Relaxed structures: Ga3Al2BAs6

In Ga3Al2BAs6, one Al atom in 6 (site 1 of 2) was replaced by Si, Ge or Hg. All runs used one cell of 36 atoms, in which the atoms and the lattice relaxed.

Si substituting for Al (site 1 of 2) in Ga3Al2BAs6 (P3m1), 1 in 6, relaxed in r2SCAN (VASP):
{"group": "P31m", "cell": {"a": 6.778, "c": 19.27}, "sites": [["Al", "2b", "1/3", "2/3", 0.8255], ["Al", "3c", 0, 0.3328, 0.6555], ["As", "1a", 0, 0, 0.2166], ["As", "1a", 0, 0, 0.7044], ["As", "2b", "1/3", "2/3", 0.2175], ["As", "2b", "1/3", "2/3", 0.7], ["As", "3c", 0, 0.3299, 0.5285], ["As", "3c", 0, 0.3351, 0.0449], ["As", "3c", 0, 0.6672, 0.3889], ["As", "3c", 0, 0.6732, 0.8726], ["B", "3c", 0, 0.6714, 0.4963], ["Ga", "1a", 0, 0, 0.3437], ["Ga", "2b", "1/3", "2/3", 0.3447], ["Ga", "3c", 0, 0.334, 0.1727], ["Ga", "3c", 0, 0.6693, 0.0011], ["Si", "1a", 0, 0, 0.8285]]}

Si substituting for Al (site 1 of 2) in Ga3Al2BAs6 (P3m1), 1 in 6, relaxed in PBEsol (GPAW):
{"group": "P31m", "cell": {"a": 6.788, "c": 19.355}, "sites": [["Al", "2b", "1/3", "2/3", 0.8249], ["Al", "3c", 0, 0.333, 0.6548], ["As", "1a", 0, 0, 0.2176], ["As", "1a", 0, 0, 0.7037], ["As", "2b", "1/3", "2/3", 0.2181], ["As", "2b", "1/3", "2/3", 0.6995], ["As", "3c", 0, 0.3308, 0.5278], ["As", "3c", 0, 0.3355, 0.0452], ["As", "3c", 0, 0.6666, 0.3901], ["As", "3c", 0, 0.6738, 0.8721], ["B", "3c", 0, 0.6691, 0.4969], ["Ga", "1a", 0, 0, 0.3446], ["Ga", "2b", "1/3", "2/3", 0.345], ["Ga", "3c", 0, 0.3338, 0.173], ["Ga", "3c", 0, 0.6698, 0.0007], ["Si", "1a", 0, 0, 0.8273]]}

Ge substituting for Al (site 1 of 2) in Ga3Al2BAs6 (P3m1), 1 in 6, spin-polarized, relaxed in r2SCAN (VASP):
{"group": "P31m", "cell": {"a": 6.801, "c": 19.306}, "sites": [["Al", "2b", "1/3", "2/3", 0.8268], ["Al", "3c", 0, 0.3351, 0.6548], ["As", "1a", 0, 0, 0.2172], ["As", "1a", 0, 0, 0.6979], ["As", "2b", "1/3", "2/3", 0.2173], ["As", "2b", "1/3", "2/3", 0.7005], ["As", "3c", 0, 0.3324, 0.5277], ["As", "3c", 0, 0.3333, 0.0458], ["As", "3c", 0, 0.6605, 0.8745], ["As", "3c", 0, 0.667, 0.3883], ["B", "3c", 0, 0.6687, 0.4955], ["Ga", "1a", 0, 0, 0.344], ["Ga", "2b", "1/3", "2/3", 0.3444], ["Ga", "3c", 0, 0.3332, 0.1731], ["Ga", "3c", 0, 0.6668, 0.0018], ["Ge", "1a", 0, 0, 0.8281]]}

Ge substituting for Al (site 1 of 2) in Ga3Al2BAs6 (P3m1), 1 in 6, spin-polarized, relaxed in PBEsol (GPAW):
{"group": "P31m", "cell": {"a": 6.81, "c": 19.369}, "sites": [["Al", "2b", "1/3", "2/3", 0.8259], ["Al", "3c", 0, 0.3348, 0.6541], ["As", "1a", 0, 0, 0.2178], ["As", "1a", 0, 0, 0.6983], ["As", "2b", "1/3", "2/3", 0.218], ["As", "2b", "1/3", "2/3", 0.6998], ["As", "3c", 0, 0.332, 0.5271], ["As", "3c", 0, 0.3336, 0.0459], ["As", "3c", 0, 0.6619, 0.8738], ["As", "3c", 0, 0.6669, 0.3897], ["B", "3c", 0, 0.6689, 0.4963], ["Ga", "1a", 0, 0, 0.3447], ["Ga", "2b", "1/3", "2/3", 0.345], ["Ga", "3c", 0, 0.3332, 0.1733], ["Ga", "3c", 0, 0.6672, 0.0014], ["Ge", "1a", 0, 0, 0.8274]]}

Hg substituting for Al (site 1 of 2) in Ga3Al2BAs6 (P3m1), 1 in 6, relaxed in r2SCAN (VASP):
{"group": "P31m", "cell": {"a": 6.796, "c": 19.401}, "sites": [["Al", "2b", "1/3", "2/3", 0.8292], ["Al", "3c", 0, 0.3376, 0.6548], ["As", "1a", 0, 0, 0.2181], ["As", "1a", 0, 0, 0.69], ["As", "2b", "1/3", "2/3", 0.2174], ["As", "2b", "1/3", "2/3", 0.702], ["As", "3c", 0, 0.3312, 0.0473], ["As", "3c", 0, 0.3369, 0.5273], ["As", "3c", 0, 0.6526, 0.8775], ["As", "3c", 0, 0.6668, 0.3876], ["B", "3c", 0, 0.6641, 0.4941], ["Ga", "1a", 0, 0, 0.3438], ["Ga", "2b", "1/3", "2/3", 0.3434], ["Ga", "3c", 0, 0.3325, 0.1732], ["Ga", "3c", 0, 0.6641, 0.0021], ["Hg", "1a", 0, 0, 0.8225]]}

Hg substituting for Al (site 1 of 2) in Ga3Al2BAs6 (P3m1), 1 in 6, relaxed in PBEsol (GPAW):
{"group": "P31m", "cell": {"a": 6.802, "c": 19.456}, "sites": [["Al", "2b", "1/3", "2/3", 0.8285], ["Al", "3c", 0, 0.3377, 0.6541], ["As", "1a", 0, 0, 0.2186], ["As", "1a", 0, 0, 0.6902], ["As", "2b", "1/3", "2/3", 0.218], ["As", "2b", "1/3", "2/3", 0.7016], ["As", "3c", 0, 0.3311, 0.0473], ["As", "3c", 0, 0.3365, 0.5267], ["As", "3c", 0, 0.6546, 0.8767], ["As", "3c", 0, 0.667, 0.389], ["B", "3c", 0, 0.6648, 0.495], ["Ga", "1a", 0, 0, 0.3443], ["Ga", "2b", "1/3", "2/3", 0.3441], ["Ga", "3c", 0, 0.3326, 0.1733], ["Ga", "3c", 0, 0.6639, 0.0016], ["Hg", "1a", 0, 0, 0.8218]]}
